Relaxed structures: TaMoN2

A uniaxial stress strained TaMoN2 along [010]. Positive strain is tensile. Indices refer to the conventional cell of the ordered crystal (C2/m). On the hexagonal axes of the simpler crystal in which Mo and Ta aren't told apart, [010] is of the type <11-20>. The atoms and the rest of the lattice relaxed, so that the only stress is the imposed one.

TaMoN2 (C2/m), -0.8% uniaxial strain along [010], relaxed in PBE (VASP):
{"group": "C2/m", "cell": {"a": 12.614, "b": 2.886, "c": 7.672, "beta": 115.78}, "sites": [["Mo", "2c", 0, 0, 0.5], ["Mo", "4i", 0.1688, 0, 0.3396], ["N", "4i", 0.0281, 0, 0.8079], ["N", "4i", 0.1394, 0.5, 0.5266], ["N", "4i", 0.1947, 0.5, 0.1374], ["Ta", "2b", 0, 0.5, 0], ["Ta", "4i", 0.164, 0.5, 0.826]]}

TaMoN2 (C2/m), -1.6% uniaxial strain along [010], relaxed in PBE (VASP):
{"group": "C2/m", "cell": {"a": 12.635, "b": 2.863, "c": 7.684, "beta": 115.67}, "sites": [["Mo", "2c", 0, 0, 0.5], ["Mo", "4i", 0.1688, 0, 0.3396], ["N", "4i", 0.0274, 0, 0.8065], ["N", "4i", 0.1398, 0.5, 0.5276], ["N", "4i", 0.194, 0.5, 0.1365], ["Ta", "2b", 0, 0.5, 0], ["Ta", "4i", 0.1642, 0.5, 0.8263]]}

TaMoN2 (C2/m), -2.4% uniaxial strain along [010], relaxed in PBE (VASP):
{"group": "C2/m", "cell": {"a": 12.657, "b": 2.84, "c": 7.697, "beta": 115.55}, "sites": [["Mo", "2c", 0, 0, 0.5], ["Mo", "4i", 0.1688, 0, 0.3395], ["N", "4i", 0.0267, 0, 0.805], ["N", "4i", 0.1404, 0.5, 0.5286], ["N", "4i", 0.1933, 0.5, 0.1355], ["Ta", "2b", 0, 0.5, 0], ["Ta", "4i", 0.1643, 0.5, 0.8266]]}

TaMoN2 (C2/m), -2.4% uniaxial strain along [010], other dimensions held, relaxed in PBE (VASP):
{"group": "C2/m", "cell": {"a": 12.593, "b": 2.84, "c": 7.659, "beta": 115.88}, "sites": [["Mo", "2c", 0, 0, 0.5], ["Mo", "4i", 0.1688, 0, 0.3394], ["N", "4i", 0.027, 0, 0.8058], ["N", "4i", 0.1398, 0.5, 0.5276], ["N", "4i", 0.1938, 0.5, 0.1365], ["Ta", "2b", 0, 0.5, 0], ["Ta", "4i", 0.1642, 0.5, 0.8266]]}
